Relaxed structures: HfNiGe

Films of HfNiGe with (010) faces were cut to different thicknesses. Each has the bulk's composition, and bare surfaces. The in-plane lattice was held at the bulk's, and all atoms relaxed.

HfNiGe (Pnma), relaxed in r2SCAN+rVV10:
{"group": "Pnma", "cell": {"a": 6.466, "b": 3.837, "c": 7.248}, "sites": [["Ge", "4c", 0.2345, 0.75, 0.615], ["Hf", "4c", 0.0184, 0.25, 0.8101], ["Ni", "4c", 0.1394, 0.25, 0.4377]]}

The (010) surface of HfNiGe (Pnma), 3.8 Å film, relaxed in r2SCAN:
12
Lattice="7.2683 0 0 0 6.4893 0 0 0 14.9143" pbc="T T F"
Ge 0.382 1.883 6.198
Ge 3.253 5.127 6.198
Ni 3.123 1.328 6.421
Ni 0.511 4.572 6.421
Hf 5.238 3.222 7.002
Hf 5.665 6.467 7.002
Hf 1.604 0.023 7.912
Hf 2.031 3.267 7.912
Ni 6.757 1.917 8.493
Ni 4.145 5.162 8.493
Ge 4.016 1.362 8.717
Ge 6.887 4.607 8.717

The (010) surface of HfNiGe (Pnma), 3.8 Å film, relaxed in PBEsol:
12
Lattice="7.2436 0 0 0 6.4455 0 0 0 14.9143" pbc="T T F"
Ge 0.398 1.89 6.202
Ge 3.224 5.113 6.202
Ni 3.1 1.332 6.436
Ni 0.522 4.554 6.436
Hf 5.21 3.19 6.977
Hf 5.656 6.413 6.977
Hf 1.588 0.033 7.938
Hf 2.034 3.256 7.938
Ni 6.722 1.891 8.478
Ni 4.144 5.114 8.478
Ge 4.02 1.333 8.712
Ge 6.846 4.555 8.712

The (010) surface of HfNiGe (Pnma), 3.8 Å film, relaxed in r2SCAN+rVV10:
12
Lattice="7.2493 0 0 0 6.4666 0 0 0 14.9143" pbc="T T F"
Ge 0.384 1.879 6.196
Ge 3.24 5.112 6.196
Ni 3.114 1.328 6.423
Ni 0.511 4.562 6.423
Hf 5.224 3.208 6.994
Hf 5.65 6.441 6.994
Hf 1.6 0.025 7.921
Hf 2.025 3.259 7.921
Ni 6.738 1.905 8.491
Ni 4.136 5.138 8.491
Ge 4.009 1.354 8.718
Ge 6.865 4.588 8.718

The (010) surface of HfNiGe (Pnma), 5.7 Å film, relaxed in r2SCAN:
18
Lattice="7.2683 0 0 0 6.4893 0 0 0 16.8286" pbc="T T F"
Ge 0.531 1.954 6.273
Ge 3.104 5.199 6.273
Ni 2.909 1.17 6.539
Ni 0.725 4.415 6.539
Hf 5.097 3.168 6.612
Hf 5.806 6.413 6.612
Ge 4.25 1.248 8.414
Ni 6.643 1.93 8.414
Hf 2.159 3.215 8.414
Ge 6.652 4.493 8.414
Ni 4.259 5.175 8.414
Hf 1.475 6.459 8.414
Hf 5.097 3.168 10.217
Hf 5.806 6.413 10.217
Ni 2.909 1.17 10.289
Ni 0.725 4.415 10.289
Ge 0.531 1.954 10.556
Ge 3.104 5.199 10.556

The (010) surface of HfNiGe (Pnma), 5.7 Å film, relaxed in PBEsol:
18
Lattice="7.2436 0 0 0 6.4455 0 0 0 16.8286" pbc="T T F"
Ge 0.512 1.998 6.273
Ge 3.11 5.22 6.273
Ni 2.869 1.23 6.538
Ni 0.753 4.453 6.538
Hf 5.001 3.103 6.637
Hf 5.865 6.326 6.637
Ge 4.225 1.142 8.414
Ni 6.615 1.854 8.414
Hf 2.178 3.193 8.414
Ge 6.641 4.365 8.414
Ni 4.25 5.077 8.414
Hf 1.444 6.416 8.414
Hf 5.001 3.103 10.192
Hf 5.865 6.326 10.192
Ni 2.869 1.23 10.291
Ni 0.753 4.453 10.291
Ge 0.512 1.998 10.556
Ge 3.11 5.22 10.556

The (010) surface of HfNiGe (Pnma), 5.7 Å film, relaxed in r2SCAN+rVV10:
18
Lattice="7.2493 0 0 0 6.4666 0 0 0 16.8286" pbc="T T F"
Ge 0.53 1.951 6.274
Ge 3.094 5.185 6.274
Ni 2.904 1.178 6.537
Ni 0.721 4.411 6.537
Hf 5.076 3.15 6.613
Hf 5.798 6.384 6.613
Ge 4.238 1.232 8.414
Ni 6.629 1.916 8.414
Hf 2.156 3.205 8.414
Ge 6.636 4.465 8.414
Ni 4.245 5.15 8.414
Hf 1.469 6.438 8.414
Hf 5.076 3.15 10.216
Hf 5.798 6.384 10.216
Ni 2.904 1.178 10.292
Ni 0.721 4.411 10.292
Ge 0.53 1.951 10.554
Ge 3.094 5.185 10.554

The (010) surface of HfNiGe (Pnma), 7.7 Å film, relaxed in r2SCAN:
24
Lattice="7.2683 0 0 0 6.4893 0 0 0 18.7429" pbc="T T F"
Ge 0.554 1.833 6.267
Ge 3.08 5.078 6.267
Hf 5.639 0.014 6.525
Hf 5.263 3.258 6.525
Ni 3.033 1.021 6.604
Ni 0.601 4.266 6.604
Hf 2.195 3.185 8.238
Hf 1.439 6.43 8.238
Ni 6.728 2.267 8.446
Ni 4.174 5.512 8.446
Ge 4.417 1.501 8.455
Ge 6.485 4.745 8.455
Ni 3.094 0.978 10.297
Ge 0.783 1.744 10.288
Ni 0.54 4.222 10.297
Ge 2.851 4.989 10.288
Hf 5.829 0.059 10.505
Hf 5.073 3.304 10.505
Ni 6.668 2.223 12.139
Ni 4.235 5.468 12.139
Hf 2.005 3.231 12.218
Hf 1.629 6.475 12.218
Ge 4.188 1.412 12.476
Ge 6.714 4.656 12.476

The (010) surface of HfNiGe (Pnma), 7.7 Å film, relaxed in PBEsol:
24
Lattice="7.2436 0 0 0 6.4455 0 0 0 18.7429" pbc="T T F"
Ge 0.574 1.817 6.276
Ge 3.048 5.039 6.276
Hf 5.634 0.013 6.532
Hf 5.231 3.236 6.532
Ni 3.036 1.013 6.631
Ni 0.585 4.236 6.631
Hf 2.209 3.155 8.248
Hf 1.413 6.378 8.248
Ni 6.723 2.255 8.44
Ni 4.142 5.478 8.44
Ge 4.426 1.488 8.467
Ge 6.44 4.711 8.467
Ni 3.101 0.968 10.303
Ge 0.804 1.735 10.276
Ni 0.521 4.19 10.303
Ge 2.818 4.957 10.276
Hf 5.831 0.067 10.494
Hf 5.034 3.29 10.494
Ni 6.658 2.209 12.112
Ni 4.207 5.432 12.112
Hf 2.012 3.21 12.21
Hf 1.609 6.432 12.21
Ge 4.195 1.406 12.467
Ge 6.67 4.629 12.467

The (010) surface of HfNiGe (Pnma), 7.7 Å film, relaxed in r2SCAN+rVV10:
24
Lattice="7.2493 0 0 0 6.4666 0 0 0 18.7429" pbc="T T F"
Ge 0.554 1.838 6.267
Ge 3.07 5.072 6.267
Hf 5.634 0.01 6.53
Hf 5.24 3.244 6.53
Ni 3.019 1.038 6.596
Ni 0.605 4.271 6.596
Hf 2.185 3.184 8.247
Hf 1.439 6.417 8.247
Ni 6.702 2.233 8.443
Ni 4.172 5.466 8.443
Ge 4.394 1.48 8.454
Ge 6.48 4.713 8.454
Ni 3.077 1 10.3
Ge 0.77 1.754 10.289
Ni 0.547 4.233 10.3
Ge 2.855 4.987 10.289
Hf 5.81 0.049 10.496
Hf 5.064 3.283 10.496
Ni 6.644 2.196 12.147
Ni 4.23 5.429 12.147
Hf 2.009 3.223 12.213
Hf 1.616 6.456 12.213
Ge 4.179 1.395 12.476
Ge 6.695 4.628 12.476

The (010) surface of HfNiGe (Pnma), 9.6 Å film, relaxed in r2SCAN:
30
Lattice="7.2683 0 0 0 6.4893 0 0 0 20.6572" pbc="T T F"
Ge 0.54 1.827 6.259
Ge 3.094 5.071 6.259
Hf 5.629 0.006 6.553
Ni 3.007 0.999 6.57
Hf 5.273 3.251 6.553
Ni 0.627 4.244 6.57
Hf 2.187 3.197 8.228
Hf 1.447 6.442 8.228
Ge 4.366 1.489 8.418
Ge 6.536 4.734 8.418
Ni 6.755 2.228 8.479
Ni 4.147 5.473 8.479
Hf 5.901 0.122 10.329
Ni 3.157 0.883 10.329
Ge 0.904 1.725 10.329
Hf 5.001 3.367 10.329
Ni 0.478 4.127 10.329
Ge 2.73 4.97 10.329
Ge 4.366 1.489 12.239
Ni 6.755 2.228 12.179
Ge 6.536 4.734 12.239
Ni 4.147 5.473 12.179
Hf 2.187 3.197 12.43
Hf 1.447 6.442 12.43
Hf 5.629 0.006 14.104
Ni 3.007 0.999 14.088
Hf 5.273 3.251 14.104
Ni 0.627 4.244 14.088
Ge 0.54 1.827 14.399
Ge 3.094 5.071 14.399

The (010) surface of HfNiGe (Pnma), 9.6 Å film, relaxed in PBEsol:
30
Lattice="7.2436 0 0 0 6.4455 0 0 0 20.6572" pbc="T T F"
Ge 0.561 1.804 6.28
Ge 3.061 5.026 6.28
Hf 5.619 0.008 6.557
Ni 3.009 0.986 6.603
Hf 5.246 3.23 6.557
Ni 0.613 4.209 6.603
Hf 2.199 3.163 8.253
Hf 1.423 6.386 8.253
Ge 4.379 1.479 8.431
Ge 6.487 4.702 8.431
Ni 6.749 2.226 8.479
Ni 4.117 5.448 8.479
Hf 5.896 0.129 10.329
Ni 3.152 0.894 10.329
Ge 0.907 1.72 10.329
Hf 4.969 3.352 10.329
Ni 0.47 4.117 10.329
Ge 2.715 4.942 10.329
Ge 4.379 1.479 12.226
Ni 6.749 2.226 12.178
Ge 6.487 4.702 12.226
Ni 4.117 5.448 12.178
Hf 2.199 3.163 12.404
Hf 1.423 6.386 12.404
Hf 5.619 0.008 14.1
Ni 3.009 0.986 14.054
Hf 5.246 3.23 14.1
Ni 0.613 4.209 14.054
Ge 0.561 1.804 14.377
Ge 3.061 5.026 14.377

The (010) surface of HfNiGe (Pnma), 9.6 Å film, relaxed in r2SCAN+rVV10:
30
Lattice="7.2493 0 0 0 6.4666 0 0 0 20.6572" pbc="T T F"
Ge 0.547 1.82 6.266
Ge 3.078 5.053 6.266
Hf 5.621 0.004 6.556
Ni 3.003 1 6.58
Hf 5.253 3.238 6.556
Ni 0.622 4.234 6.58
Hf 2.185 3.184 8.239
Hf 1.44 6.417 8.239
Ge 4.36 1.48 8.424
Ge 6.514 4.714 8.424
Ni 6.74 2.22 8.479
Ni 4.134 5.453 8.479
Hf 5.887 0.12 10.329
Ni 3.147 0.888 10.329
Ge 0.898 1.722 10.329
Hf 4.987 3.353 10.329
Ni 0.478 4.121 10.329
Ge 2.727 4.955 10.329
Ge 4.36 1.48 12.234
Ni 6.74 2.22 12.179
Ge 6.514 4.714 12.234
Ni 4.134 5.453 12.179
Hf 2.185 3.184 12.418
Hf 1.44 6.417 12.418
Hf 5.621 0.004 14.102
Ni 3.003 1 14.078
Hf 5.253 3.238 14.102
Ni 0.622 4.234 14.078
Ge 0.547 1.82 14.392
Ge 3.078 5.053 14.392
